Computed properties of C6H2Cl2Te4 (P21/c)

C6H2Cl2Te4 was derived from C6H2Cl2O4 (P21/c) by replacing O by Te.

How was it computed?
The geometry is from rVV10 (our DFT code, 420 eV cutoff) under symmetry constraints.

Computing times, on virtual CPUs of a shared AMD EPYC server
Method | k-points | One run
rVV10 (our DFT code) | 5×5×4 | 1.7 min on 2 CPUs
r2SCAN+D3(BJ) (VASP) | 5×5×4 | not given
HSE06+D3(BJ) (our DFT code) | 5×5×4 | 1.8 min on 16 CPUs
One run is the wall time to compute the 28-atom cell from scratch, at fixed geometry with those k-points, plus any analysis of its bands, orbitals and charges, which differs between methods.

An atom moved by 1.7 Å as the cell relaxed, so its bonds may not be those that it was built with. The cell's proportions changed by 39% as it relaxed. A machine-learned potential finds that this structure, once disturbed, distorts and gains at least 14 meV per atom. The formation energy's elemental references include diamond-cubic C. The density of states is a broadened average over interpolated bands, and can be 20% or more from the value at the Fermi level itself.

What does the calculation predict?
Property | rVV10
Formation energy (eV/atom) | 0.280
Volume per atom (Å³) | 19.87
Density of states within 0.4 eV of E_F (states/eV per atom) | 0.11

It has no band gap in rVV10, and the states at the Fermi level are mainly Te p. With 6×6×5 k-points in place of 5×5×4, rVV10 gives a density of states within 0.4 eV of E_F of 0.13 states/eV per atom.

What is known of its stability?
In rVV10 it is unstable against its elements.

Where are the atoms?
{"space_group": "P21/c (No. 14)", "abc_angstrom": [9.157, 5.8, 11.923], "angles": [90, 118.54, 90], "sites": [["H", "4e", 0.4169, 0.2255, 0.0072], ["C", "4e", 0.0679, 0.8315, 0.091], ["C", "4e", 0.1061, 0.3517, 0.4766], ["C", "4e", 0.1768, 0.9762, 0.0716], ["Te", "4e", 0.5552, 0.4454, 0.3096], ["Te", "4e", 0.2416, 0.1203, 0.4183], ["Cl", "4e", 0.149, 0.6081, 0.2053]]}